Relaxed structures: GaAl5N6

One point defect at a time was put into GaAl5N6: Al vacancy (site 1 of 5); Al vacancy (site 4 of 5); Al vacancy (site 5 of 5). The perfect cell has 48 atoms. Its lattice was held, and the atoms relaxed.

A neutral Al vacancy (site 1 of 5) in GaAl5N6 (P3m1), 48-atom cell, spin-polarized, relaxed in PBEsol (VASP):
{"group": "P3m1", "cell": {"a": 6.249, "c": 15.065}, "sites": [["Al", "1a", 0, 0, 0.6643], ["Al", "1a", 0, 0, 0.9962], ["Al", "1c", "2/3", "1/3", 0.5038], ["Al", "1c", "2/3", "1/3", 0.8308], ["Al", "3d", 0.0004, 0.5002, 0.6669], ["Al", "3d", 0.1661, 0.3323, 0.8309], ["Al", "3d", 0.1668, 0.3337, 0.5012], ["Al", "3d", 0.5003, 0.0006, 0.9951], ["Al", "3d", 0.5035, 0.0069, 0.3392], ["Ga", "1c", "2/3", "1/3", 0.1662], ["Ga", "3d", 0.1676, 0.3351, 0.1668], ["N", "1a", 0, 0, 0.1237], ["N", "1a", 0, 0, 0.4755], ["N", "1a", 0, 0, 0.7915], ["N", "1c", "2/3", "1/3", 0.2971], ["N", "1c", "2/3", "1/3", 0.6291], ["N", "1c", "2/3", "1/3", 0.9565], ["N", "3d", 0.0002, 0.5001, 0.7929], ["N", "3d", 0.1663, 0.3326, 0.9572], ["N", "3d", 0.1678, 0.3356, 0.6285], ["N", "3d", 0.1869, 0.3737, 0.2931], ["N", "3d", 0.5007, 0.0014, 0.1208], ["N", "3d", 0.5008, 0.0016, 0.4639]]}

A neutral Al vacancy (site 4 of 5) in GaAl5N6 (P3m1), 48-atom cell, spin-polarized, relaxed in PBEsol (VASP):
{"group": "P3m1", "cell": {"a": 6.249, "c": 15.065}, "sites": [["Al", "1a", 0, 0, 0.5016], ["Al", "1b", "1/3", "2/3", 0.3353], ["Al", "1b", "1/3", "2/3", 0.6652], ["Al", "1b", "1/3", "2/3", 0.9988], ["Al", "3d", 0.0006, 0.5003, 0.5002], ["Al", "3d", 0.0061, 0.5031, 0.8336], ["Al", "3d", 0.3326, 0.1663, 0.3358], ["Al", "3d", 0.335, 0.1675, 0.6655], ["Al", "3d", 0.3389, 0.1694, 0.9965], ["Ga", "1a", 0, 0, 0.1663], ["Ga", "3d", 0.0002, 0.5001, 0.1676], ["N", "1a", 0, 0, 0.2965], ["N", "1a", 0, 0, 0.6282], ["N", "1a", 0, 0, 0.9739], ["N", "1b", "1/3", "2/3", 0.1243], ["N", "1b", "1/3", "2/3", 0.4605], ["N", "1b", "1/3", "2/3", 0.7924], ["N", "3d", 0.0016, 0.5008, 0.6252], ["N", "3d", 0.0021, 0.501, 0.9591], ["N", "3d", 0.3326, 0.1663, 0.4614], ["N", "3d", 0.3347, 0.1673, 0.1233], ["N", "3d", 0.3689, 0.1844, 0.7894], ["N", "3d", 0.5002, 0.0004, 0.2972]]}

A neutral Al vacancy (site 5 of 5) in GaAl5N6 (P3m1), 48-atom cell, spin-polarized, relaxed in PBEsol (VASP):
{"group": "P3m1", "cell": {"a": 6.249, "c": 15.065}, "sites": [["Al", "1a", 0, 0, 0.3344], ["Al", "1a", 0, 0, 0.6666], ["Al", "1c", "2/3", "1/3", 0.5004], ["Al", "1c", "2/3", "1/3", 0.8302], ["Al", "3d", 0.0005, 0.5003, 0.3366], ["Al", "3d", 0.1662, 0.3324, 0.5008], ["Al", "3d", 0.168, 0.3361, 0.8299], ["Al", "3d", 0.5005, 0.0009, 0.6648], ["Al", "3d", 0.5034, 0.0069, 0.0002], ["Ga", "1c", "2/3", "1/3", 0.1702], ["Ga", "3d", 0.1675, 0.3349, 0.1669], ["N", "1a", 0, 0, 0.1364], ["N", "1a", 0, 0, 0.4612], ["N", "1a", 0, 0, 0.7937], ["N", "1c", "2/3", "1/3", 0.2994], ["N", "1c", "2/3", "1/3", 0.6256], ["N", "1c", "2/3", "1/3", 0.9577], ["N", "3d", 0.0004, 0.5002, 0.4624], ["N", "3d", 0.1662, 0.3324, 0.6267], ["N", "3d", 0.1675, 0.3351, 0.2985], ["N", "3d", 0.1877, 0.3754, 0.9539], ["N", "3d", 0.501, 0.002, 0.79], ["N", "3d", 0.5011, 0.0022, 0.1251]]}
